Computed properties of Cs3Ag2Cl3Br2 (I4/mmm)

The starting structure is a calculated one from the Alexandria database (agm004487653).

Method
HSE06: hybrid DFT (VASP), gave the structure
r2SCAN: meta-GGA DFT (VASP), relaxed for itself
PET-OMat-S: machine-learned potential, relaxed for itself
LAK: meta-GGA DFT (VASP), at the HSE06 geometry

Computing times, on virtual CPUs of a shared Intel Xeon server
Method | k-points | One run
HSE06 (VASP) | 3×3×3 | 5.2 min on 8 CPUs
r2SCAN (VASP) | 5×5×5 | 3.6 min on 2 CPUs
LAK (VASP) | 5×5×5 | 9.8 min on 1 CPU
mTASK (VASP) | 5×5×5 | 4.9 min on 1 CPU
HSEsol (VASP) | 3×3×3 | 94 s on 16 CPUs
PET-OMat-S | n/a | under 1 s on 1 CPU
One run is the wall time to compute the 10-atom cell from scratch, at fixed geometry with those k-points, plus any analysis of its bands, orbitals and charges, which differs between methods. Semilocal runs correct the energies, forces and stresses of HSE06 (VASP) for a coarse k-mesh, and a single run's time leaves them out.

The formation energy's elemental references include the Br2 molecule. The HSE06 k-mesh is coarse, which can put its gap about 0.05 eV off.

Structure
The crystal is tetragonal (I4/mmm). Its primitive cell in POSCAR format:
Cs3Ag2Cl3Br2
1.0
0 -5.2407 0
-5.2407 0 0
2.6203 -2.6203 -13.8183
Cl Br Ag Cs
3 2 2 3
Direct
0.5 0.5 0
0.1211 0.8789 0.7577
0.8789 0.1211 0.2423
0.75 0.75 0.5
0.25 0.25 0.5
0.2131 0.7869 0.5739
0.7869 0.2131 0.4261
0 0 0
0.367 0.633 0.266
0.633 0.367 0.734

Properties
Property | Method and value
Band gap (eV) | HSE06 gives 3.02, r2SCAN gives 2.36, LAK gives 2.45
Formation energy (eV/atom) | HSE06 gives −1.457, r2SCAN gives −1.553, PET-OMat-S gives −1.449
Volume per atom (Å³) | HSE06 gives 37.95, r2SCAN gives 37.16, PET-OMat-S gives 38.45
Harmonic-mean electron mass (m_e) | r2SCAN gives 0.345
Harmonic-mean hole mass (m_e) | r2SCAN gives 1.00

In HSE06 the gap is indirect.

Stability
At 0 K, PET-OMat-S finds it unstable against strain.